Relaxed structures: HfZrTiN3

In HfZrTiN3, every Hf atom was replaced by V or Mo. Each began in the structure of HfZrTiN3, and the atoms and the lattice relaxed within its symmetry.

VZrTiN3 (I4mm), held on the lattice of HfZrTiN3, spin-polarized, relaxed in PBEsol:
{"group": "I4mm", "cell": {"a": 3.143, "c": 13.32}, "sites": [["N", "2a", 0, 0, 0.1669], ["N", "2a", 0, 0, 0.4965], ["N", "2a", 0, 0, 0.8367], ["Ti", "2a", 0, 0, 0.9874], ["V", "2a", 0, 0, 0.3416], ["Zr", "2a", 0, 0, 0.6708]]}
